Relaxed structures: La3CuN3

In La3CuN3, every Cu atom was replaced by Zn, Ag or Au. Each began in the structure of La3CuN3, and the atoms and the lattice relaxed within its symmetry.

La3CuN3 (P4/mmm), relaxed in BEEF-vdW (VASP):
{"group": "P4/mmm", "cell": {"a": 3.786, "c": 8.824}, "sites": [["Cu", "1b", 0, 0, 0.5], ["La", "1a", 0, 0, 0], ["La", "2h", 0.5, 0.5, 0.2873], ["N", "1c", 0.5, 0.5, 0], ["N", "2g", 0, 0, 0.2829]]}

La3CuN3 (P4/mmm), relaxed in vdW-DF (SIESTA):
{"group": "P4/mmm", "cell": {"a": 3.823, "c": 8.952}, "sites": [["Cu", "1b", 0, 0, 0.5], ["La", "1a", 0, 0, 0], ["La", "2h", 0.5, 0.5, 0.2867], ["N", "1c", 0.5, 0.5, 0], ["N", "2g", 0, 0, 0.283]]}

La3ZnN3 (P4/mmm), relaxed in PBEsol (our DFT code):
{"group": "P4/mmm", "cell": {"a": 3.743, "c": 8.8}, "sites": [["La", "1a", 0, 0, 0], ["La", "2h", 0.5, 0.5, 0.285], ["N", "1c", 0.5, 0.5, 0], ["N", "2g", 0, 0, 0.2817], ["Zn", "1b", 0, 0, 0.5]]}

La3ZnN3 (P4/mmm), relaxed in BEEF-vdW (VASP):
{"group": "P4/mmm", "cell": {"a": 3.786, "c": 9.054}, "sites": [["La", "1a", 0, 0, 0], ["La", "2h", 0.5, 0.5, 0.2829], ["N", "1c", 0.5, 0.5, 0], ["N", "2g", 0, 0, 0.2783], ["Zn", "1b", 0, 0, 0.5]]}

La3ZnN3 (P4/mmm), relaxed in r2SCAN+SOC (our DFT code):
{"group": "P4/mmm", "cell": {"a": 3.777, "c": 8.907}, "sites": [["La", "1a", 0, 0, 0], ["La", "2h", 0.5, 0.5, 0.2852], ["N", "1c", 0.5, 0.5, 0], ["N", "2g", 0, 0, 0.2817], ["Zn", "1b", 0, 0, 0.5]]}

La3ZnN3 (P4/mmm), relaxed in vdW-DF (SIESTA):
{"group": "P4/mmm", "cell": {"a": 3.813, "c": 9.271}, "sites": [["La", "1a", 0, 0, 0], ["La", "2h", 0.5, 0.5, 0.2824], ["N", "1c", 0.5, 0.5, 0], ["N", "2g", 0, 0, 0.2768], ["Zn", "1b", 0, 0, 0.5]]}

La3AgN3 (P4/mmm), relaxed in BEEF-vdW (VASP):
{"group": "P4/mmm", "cell": {"a": 3.777, "c": 9.309}, "sites": [["Ag", "1b", 0, 0, 0.5], ["La", "1a", 0, 0, 0], ["La", "2h", 0.5, 0.5, 0.2748], ["N", "1c", 0.5, 0.5, 0], ["N", "2g", 0, 0, 0.2671]]}

La3AgN3 (P4/mmm), relaxed in r2SCAN+SOC (our DFT code):
{"group": "P4/mmm", "cell": {"a": 3.763, "c": 9.194}, "sites": [["Ag", "1b", 0, 0, 0.5], ["La", "1a", 0, 0, 0], ["La", "2h", 0.5, 0.5, 0.277], ["N", "1c", 0.5, 0.5, 0], ["N", "2g", 0, 0, 0.2696]]}

La3AgN3 (P4/mmm), relaxed in vdW-DF (SIESTA):
{"group": "P4/mmm", "cell": {"a": 3.81, "c": 9.487}, "sites": [["Ag", "1b", 0, 0, 0.5], ["La", "1a", 0, 0, 0], ["La", "2h", 0.5, 0.5, 0.2744], ["N", "1c", 0.5, 0.5, 0], ["N", "2g", 0, 0, 0.2661]]}

La3AuN3 (P4/mmm), relaxed in BEEF-vdW (VASP):
{"group": "P4/mmm", "cell": {"a": 3.783, "c": 9.194}, "sites": [["Au", "1b", 0, 0, 0.5], ["La", "1a", 0, 0, 0], ["La", "2h", 0.5, 0.5, 0.2789], ["N", "1c", 0.5, 0.5, 0], ["N", "2g", 0, 0, 0.2685]]}

La3AuN3 (P4/mmm), relaxed in vdW-DF (SIESTA):
{"group": "P4/mmm", "cell": {"a": 3.818, "c": 9.336}, "sites": [["Au", "1b", 0, 0, 0.5], ["La", "1a", 0, 0, 0], ["La", "2h", 0.5, 0.5, 0.2787], ["N", "1c", 0.5, 0.5, 0], ["N", "2g", 0, 0, 0.2681]]}
